Relaxed structures: SnGe2Te3

In SnGe2Te3, a fraction x of the Te atoms was replaced by Se. Every composition used one cell of 12 atoms with 6 of these sites, and the atoms and the lattice relaxed.

SnGe2Te3 (Cm), relaxed in PBEsol:
{"group": "Cm", "cell": {"a": 7.402, "b": 12.811, "c": 4.278, "beta": 124.34}, "sites": [["Ge", "4b", 0.1762, 0.164, 0.0014], ["Sn", "2a", 0.1637, 0.5, 0.9833], ["Te", "2a", 0.1499, 0, 0.4485], ["Te", "4b", 0.1354, 0.323, 0.4382]]}

Sn2Ge4TeSe5 (P1), relaxed in PBEsol:
12
Lattice="7.067 0.035 0.0442 3.5642 6.2206 0.0427 2.4023 0.0353 6.651" pbc="T T T"
Se 3.455 2.111 1.502
Te 7.046 3.998 1.573
Se 10.617 6.129 1.639
Sn 2.372 0.17 3.264
Ge 5.985 2.138 3.413
Ge 9.561 4.307 3.351
Se 8.176 2.242 4.866
Se 4.701 3.947 4.876
Se 8.294 6.09 4.923
Sn 7.179 0.199 6.577
Ge 3.752 2.118 6.564
Ge 7.125 4.328 6.581

SnGe2Se3 (Cm), relaxed in PBEsol:
{"group": "Cm", "cell": {"a": 6.987, "b": 12.093, "c": 4.033, "beta": 124.28}, "sites": [["Ge", "4b", 0.3218, 0.3356, 0.9982], ["Se", "2a", 0.3477, 0.5, 0.5474], ["Se", "4b", 0.3685, 0.1771, 0.5639], ["Sn", "2a", 0.3347, 0, 0.0173]]}
